Relaxed structures: CaMgPd2Ga2

In CaMgPd2Ga2, one Pd atom in 12 was replaced by Cu or Au. All runs used one cell of 36 atoms, in which the atoms and the lattice relaxed.

CaMgPd2Ga2 (P-3m1), relaxed in r2SCAN:
{"group": "P-3m1", "cell": {"a": 4.377, "c": 6.877}, "sites": [["Ca", "1a", 0, 0, 0], ["Ga", "2d", "1/3", "2/3", 0.2924], ["Mg", "1b", 0, 0, 0.5], ["Pd", "2d", "1/3", "2/3", 0.6824]]}

CaMgPd2Ga2 (P-3m1), relaxed in PBEsol:
{"group": "P-3m1", "cell": {"a": 4.368, "c": 6.734}, "sites": [["Ca", "1a", 0, 0, 0], ["Ga", "2d", "1/3", "2/3", 0.711], ["Mg", "1b", 0, 0, 0.5], ["Pd", "2d", "1/3", "2/3", 0.315]]}

CaMgPd2Ga2 (P-3m1), relaxed in HSE06:
{"group": "P-3m1", "cell": {"a": 4.412, "c": 6.847}, "sites": [["Ca", "1a", 0, 0, 0], ["Ga", "2d", "1/3", "2/3", 0.2953], ["Mg", "1b", 0, 0, 0.5], ["Pd", "2d", "1/3", "2/3", 0.6838]]}

CaMgPd2Ga2 (P-3m1), relaxed in HSEsol:
{"group": "P-3m1", "cell": {"a": 4.369, "c": 6.763}, "sites": [["Ca", "1a", 0, 0, 0], ["Ga", "2d", "1/3", "2/3", 0.7057], ["Mg", "1b", 0, 0, 0.5], ["Pd", "2d", "1/3", "2/3", 0.3165]]}

Cu substituting for Pd in CaMgPd2Ga2 (P-3m1), 1 in 12, relaxed in r2SCAN:
{"group": "P31m", "cell": {"a": 7.567, "c": 13.762}, "sites": [["Ca", "3c", 0, 0.6615, 0], ["Ca", "3c", 0, 0.6693, 0.5004], ["Cu", "1a", 0, 0, 0.1539], ["Ga", "1a", 0, 0, 0.3507], ["Ga", "1a", 0, 0, 0.8552], ["Ga", "2b", "1/3", "2/3", 0.3554], ["Ga", "2b", "1/3", "2/3", 0.8523], ["Ga", "3c", 0, 0.3276, 0.1464], ["Ga", "3c", 0, 0.3336, 0.647], ["Mg", "3c", 0, 0.6661, 0.2492], ["Mg", "3c", 0, 0.6667, 0.7502], ["Pd", "1a", 0, 0, 0.6595], ["Pd", "2b", "1/3", "2/3", 0.1612], ["Pd", "2b", "1/3", "2/3", 0.6573], ["Pd", "3c", 0, 0.3326, 0.8426], ["Pd", "3c", 0, 0.3336, 0.3402]]}

Cu substituting for Pd in CaMgPd2Ga2 (P-3m1), 1 in 12, relaxed in PBEsol:
{"group": "P31m", "cell": {"a": 7.547, "c": 13.508}, "sites": [["Ca", "3c", 0, 0.6608, 0.9999], ["Ca", "3c", 0, 0.67, 0.5005], ["Cu", "1a", 0, 0, 0.1509], ["Ga", "1a", 0, 0, 0.3517], ["Ga", "1a", 0, 0, 0.8581], ["Ga", "2b", "1/3", "2/3", 0.3578], ["Ga", "2b", "1/3", "2/3", 0.8536], ["Ga", "3c", 0, 0.3277, 0.1447], ["Ga", "3c", 0, 0.3336, 0.6451], ["Mg", "3c", 0, 0.6664, 0.2494], ["Mg", "3c", 0, 0.6666, 0.7502], ["Pd", "1a", 0, 0, 0.6594], ["Pd", "2b", "1/3", "2/3", 0.1607], ["Pd", "2b", "1/3", "2/3", 0.6558], ["Pd", "3c", 0, 0.3324, 0.8435], ["Pd", "3c", 0, 0.3338, 0.3414]]}

Cu substituting for Pd in CaMgPd2Ga2 (P-3m1), 1 in 12, relaxed in HSE06:
{"group": "P31m", "cell": {"a": 7.624, "c": 13.747}, "sites": [["Ca", "3c", 0, 0.6609, 0.9995], ["Ca", "3c", 0, 0.6699, 0.5007], ["Cu", "1a", 0, 0, 0.1507], ["Ga", "1a", 0, 0, 0.3493], ["Ga", "1a", 0, 0, 0.8541], ["Ga", "2b", "1/3", "2/3", 0.3551], ["Ga", "2b", "1/3", "2/3", 0.8506], ["Ga", "3c", 0, 0.3294, 0.1474], ["Ga", "3c", 0, 0.3336, 0.6484], ["Mg", "3c", 0, 0.6658, 0.2496], ["Mg", "3c", 0, 0.6668, 0.7501], ["Pd", "1a", 0, 0, 0.6596], ["Pd", "2b", "1/3", "2/3", 0.1616], ["Pd", "2b", "1/3", "2/3", 0.657], ["Pd", "3c", 0, 0.3325, 0.8427], ["Pd", "3c", 0, 0.3333, 0.3406]]}

Au substituting for Pd in CaMgPd2Ga2 (P-3m1), 1 in 12, relaxed in r2SCAN:
{"group": "P31m", "cell": {"a": 7.59, "c": 13.789}, "sites": [["Au", "1a", 0, 0, 0.1416], ["Ca", "3c", 0, 0.6646, 0.9986], ["Ca", "3c", 0, 0.6667, 0.5013], ["Ga", "1a", 0, 0, 0.3572], ["Ga", "1a", 0, 0, 0.8518], ["Ga", "2b", "1/3", "2/3", 0.3562], ["Ga", "2b", "1/3", "2/3", 0.8523], ["Ga", "3c", 0, 0.3335, 0.6474], ["Ga", "3c", 0, 0.3406, 0.1467], ["Mg", "3c", 0, 0.6669, 0.7498], ["Mg", "3c", 0, 0.6705, 0.251], ["Pd", "1a", 0, 0, 0.6563], ["Pd", "2b", "1/3", "2/3", 0.1636], ["Pd", "2b", "1/3", "2/3", 0.6583], ["Pd", "3c", 0, 0.3333, 0.8419], ["Pd", "3c", 0, 0.3339, 0.3408]]}

Au substituting for Pd in CaMgPd2Ga2 (P-3m1), 1 in 12, relaxed in PBEsol:
{"group": "P31m", "cell": {"a": 7.571, "c": 13.532}, "sites": [["Au", "1a", 0, 0, 0.1403], ["Ca", "3c", 0, 0.6635, 0.9985], ["Ca", "3c", 0, 0.6675, 0.5013], ["Ga", "1a", 0, 0, 0.3581], ["Ga", "1a", 0, 0, 0.8546], ["Ga", "2b", "1/3", "2/3", 0.3587], ["Ga", "2b", "1/3", "2/3", 0.8536], ["Ga", "3c", 0, 0.3336, 0.6454], ["Ga", "3c", 0, 0.3404, 0.1448], ["Mg", "3c", 0, 0.667, 0.7498], ["Mg", "3c", 0, 0.6703, 0.2511], ["Pd", "1a", 0, 0, 0.656], ["Pd", "2b", "1/3", "2/3", 0.1631], ["Pd", "2b", "1/3", "2/3", 0.6568], ["Pd", "3c", 0, 0.3332, 0.8428], ["Pd", "3c", 0, 0.3342, 0.3418]]}

Au substituting for Pd in CaMgPd2Ga2 (P-3m1), 1 in 12, relaxed in HSE06:
{"group": "P31m", "cell": {"a": 7.641, "c": 13.785}, "sites": [["Au", "1a", 0, 0, 0.1418], ["Ca", "3c", 0, 0.6639, 0.9985], ["Ca", "3c", 0, 0.6672, 0.5014], ["Ga", "1a", 0, 0, 0.3553], ["Ga", "1a", 0, 0, 0.851], ["Ga", "2b", "1/3", "2/3", 0.3555], ["Ga", "2b", "1/3", "2/3", 0.8509], ["Ga", "3c", 0, 0.3334, 0.6486], ["Ga", "3c", 0, 0.3402, 0.1476], ["Mg", "3c", 0, 0.6669, 0.7499], ["Mg", "3c", 0, 0.6694, 0.251], ["Pd", "1a", 0, 0, 0.6567], ["Pd", "2b", "1/3", "2/3", 0.1633], ["Pd", "2b", "1/3", "2/3", 0.658], ["Pd", "3c", 0, 0.3332, 0.8419], ["Pd", "3c", 0, 0.3338, 0.3411]]}

Au substituting for Pd in CaMgPd2Ga2 (P-3m1), 1 in 12, relaxed in HSEsol:
{"group": "P31m", "cell": {"a": 7.566, "c": 13.625}, "sites": [["Au", "1a", 0, 0, 0.1417], ["Ca", "3c", 0, 0.6636, 0.9986], ["Ca", "3c", 0, 0.6678, 0.5013], ["Ga", "1a", 0, 0, 0.355], ["Ga", "1a", 0, 0, 0.852], ["Ga", "2b", "1/3", "2/3", 0.356], ["Ga", "2b", "1/3", "2/3", 0.8513], ["Ga", "3c", 0, 0.3335, 0.648], ["Ga", "3c", 0, 0.3401, 0.1471], ["Mg", "3c", 0, 0.667, 0.7498], ["Mg", "3c", 0, 0.6696, 0.251], ["Pd", "1a", 0, 0, 0.6571], ["Pd", "2b", "1/3", "2/3", 0.1641], ["Pd", "2b", "1/3", "2/3", 0.6581], ["Pd", "3c", 0, 0.3332, 0.8417], ["Pd", "3c", 0, 0.3341, 0.3408]]}
